Crystal record: Mn2Cr3O8 (P63mc)

The starting structure is that of Mg2Co3O8 (P63mc), with Co replaced by Cr, and Mg replaced by Mn.

Method
VASP relaxed the atoms and the lattice in PBE+U, with PBE PAW potentials (O, Cr_pv, Mn_pv), a 520 eV cutoff, Gaussian smearing of 0.05 eV, U = 3.7 eV on Cr d, U = 3.9 eV on Mn d and 4×4×3 k-points along the computed cell's own vectors. r2SCAN was run once at that geometry, with no U, from the same starting spins. Its potential for Cr has the 3p shell in the core. The spins are collinear and spin–orbit coupling is left out, so no moment has an orbital part. An atom's moment is the part within a sphere round it, so the atoms' moments needn't add up to the cell's. In a test, such moments on V to Ni lay typically 0.2 to 0.4 μB from measured ordered moments. In a test, a search of spin orders like the one below ended with antiparallel spins for three in four known antiferromagnets, and with parallel ones for seven in eight ferromagnets.

Computing times, on virtual CPUs of a shared server
Method | k-points | Work | Runs | Total CPU time
PBE+U (VASP) | 4×4×3 | 1 cell of 26 atoms, relaxed | 6 | 3.5 h
r2SCAN (VASP) | 4×4×3 | 1 cell of 26 atoms, fixed geometry | 1 | 50 min
A total includes any relaxation, mostly from another method's geometry, and further runs for band edges, spin states, other properties or references, whose cells and meshes can differ.

In a metal, r2SCAN tends to overstate moments. The PBE+U formation energy is against the pure elements, each relaxed by the same method but with no U on Cr or Mn. It includes the fitted corrections of Wang et al. (2021) that the Materials Project uses: −0.687 eV for each O, −1.999 eV for each Cr and −1.668 eV for each Mn. In a test on known compounds, such values lay typically 0.05 eV per atom from measured enthalpies, and over 0.18 in one case of ten. It doesn't show whether the crystal is stable against other compounds.

Results
Net spin moment of the 26-atom cell: PBE+U gives 32.00 μB, r2SCAN gives 32.00 μB
Formation energy: PBE+U gives −2.110 eV/atom
Volume: PBE+U gives 10.88 Å³ per atom

In PBE+U the state given has parallel spins, and no gap or one of under 0.1 eV. Its spins started with sizes of 4 μB on Cr and 5 μB on Mn. The crystal was first relaxed from a start with parallel spins, and two other patterns of signs were then tried at that geometry. The first state is the one given. The nearest other had antiparallel spins that cancel, and lay 48 meV per atom of Cr or Mn above it. An order that wasn't tried may lie lower. The relaxation kept the symmetry of the atoms and their starting spins. Any distortions of under 0.02 Å were then averaged out.

Structure
The crystal is hexagonal, P63mc (No. 186), with a = 5.997 Å, c = 9.084 Å. These and the sites are of the conventional cell, and the computed one has 26 atoms.

Element | Site | Position | Spin moment in PBE+U (μB) | Spin moment in r2SCAN (μB)
O | 6c | 0.3484, 0.1742, 0.1411 | −0.14 | −0.05
O | 6c | 0.0495, 0.5247, 0.3778 | −0.12 | −0.06
O | 2a | 0, 0, 0.3451 | −0.09 | −0.01
O | 2b | 1/3, 2/3, 0.1338 | −0.03 | 0.02
Cr | 6c | 0.1652, 0.3305, 0.2413 | 2.86 | 2.75
Mn | 2b | 2/3, 1/3, 0.0233 | 3.46 | 3.26
Mn | 2b | 2/3, 1/3, 0.4106 | 4.47 | 4.31